Relaxed structures: Ba3Mg2Zn

One point defect at a time was put into Ba3Mg2Zn: Ba-on-Mg antisite; Zn interstitial. The perfect cell has 24 atoms. Its lattice was held, and the atoms relaxed.

A neutral Ba-on-Mg antisite in Ba3Mg2Zn (P4/mmm), 24-atom cell, relaxed in r2SCAN:
{"group": "I4mm", "cell": {"a": 8.408, "c": 26.466}, "sites": [["Ba", "2a", 0, 0, 0.3373], ["Ba", "8c", 0.2399, 0.2399, 0.9303], ["Ba", "8c", 0.2402, 0.2402, 0.7455], ["Ba", "8c", 0.2499, 0.2499, 0.0744], ["Mg", "2a", 0, 0, 0.1664], ["Mg", "2a", 0, 0, 0.6596], ["Mg", "2a", 0, 0, 0.837], ["Mg", "4b", 0, 0.5, 0.1618], ["Mg", "4b", 0, 0.5, 0.3364], ["Zn", "2a", 0, 0, 0.0031], ["Zn", "2a", 0, 0, 0.4957], ["Zn", "4b", 0, 0.5, 0.0016]]}

A neutral Ba-on-Mg antisite in Ba3Mg2Zn (P4/mmm), 24-atom cell, relaxed in PBEsol:
{"group": "I4mm", "cell": {"a": 8.203, "c": 25.956}, "sites": [["Ba", "2a", 0, 0, 0.3376], ["Ba", "8c", 0.2403, 0.2403, 0.9302], ["Ba", "8c", 0.2409, 0.2409, 0.7459], ["Ba", "8c", 0.2499, 0.2499, 0.574], ["Mg", "2a", 0, 0, 0.1653], ["Mg", "2a", 0, 0, 0.6596], ["Mg", "2a", 0, 0, 0.8371], ["Mg", "4b", 0, 0.5, 0.1617], ["Mg", "4b", 0, 0.5, 0.3366], ["Zn", "2a", 0, 0, 0.0034], ["Zn", "2a", 0, 0, 0.4968], ["Zn", "4b", 0, 0.5, 0.0015]]}

A neutral Zn interstitial in Ba3Mg2Zn (P4/mmm), 24-atom cell, relaxed in r2SCAN:
25
Lattice="0 8.4077 0 -8.4077 0 0 4.2038 4.2038 13.2328" pbc="T T T"
Ba -4.339 8.408 0.249
Ba -3.982 4.204 0.377
Mg -1.535 1.726 2.188
Mg -1.535 6.681 2.188
Zn -7.233 8.408 2.179
Mg -6.615 2.541 2.338
Mg -6.615 5.866 2.338
Ba -4.347 8.408 4.51
Ba -4.123 4.204 4.632
Ba -0.15 4.204 4.858
Ba -0.121 8.408 4.981
Zn -6.283 2.184 6.613
Zn -6.283 6.224 6.613
Zn -2.248 6.319 6.717
Zn -2.248 10.496 6.717
Ba 0.004 8.408 8.469
Ba -4.234 4.204 8.638
Ba -0.082 4.204 8.554
Ba -4.282 8.408 8.63
Mg 1.706 6.391 10.954
Mg -1.764 6.541 10.955
Mg -1.764 10.274 10.955
Mg 1.706 10.424 10.954
Ba -4.258 4.204 12.578
Ba -4.257 8.408 12.941

A neutral Zn interstitial in Ba3Mg2Zn (P4/mmm), 24-atom cell, relaxed in PBEsol:
25
Lattice="0 8.203 0 -8.203 0 0 4.1015 4.1015 12.9779" pbc="T T T"
Ba -4.258 8.203 0.246
Ba -3.893 4.102 0.324
Zn -7.12 8.203 2.131
Mg -1.549 1.736 2.167
Mg -1.549 6.467 2.167
Mg -6.386 2.492 2.328
Mg -6.386 5.711 2.328
Ba -4.243 8.203 4.426
Ba -3.965 4.102 4.529
Ba -0.14 4.102 4.775
Ba -0.114 8.203 4.901
Zn -6.113 2.135 6.48
Zn -6.113 6.068 6.48
Zn -2.194 6.182 6.602
Zn -2.194 10.224 6.602
Ba 0.013 8.203 8.301
Ba -0.073 4.102 8.36
Ba -4.125 4.102 8.487
Ba -4.188 8.203 8.477
Mg 1.684 6.21 10.719
Mg -1.758 6.333 10.711
Mg -1.758 10.073 10.711
Mg 1.684 10.196 10.719
Ba -4.181 4.102 12.338
Ba -4.143 8.203 12.71
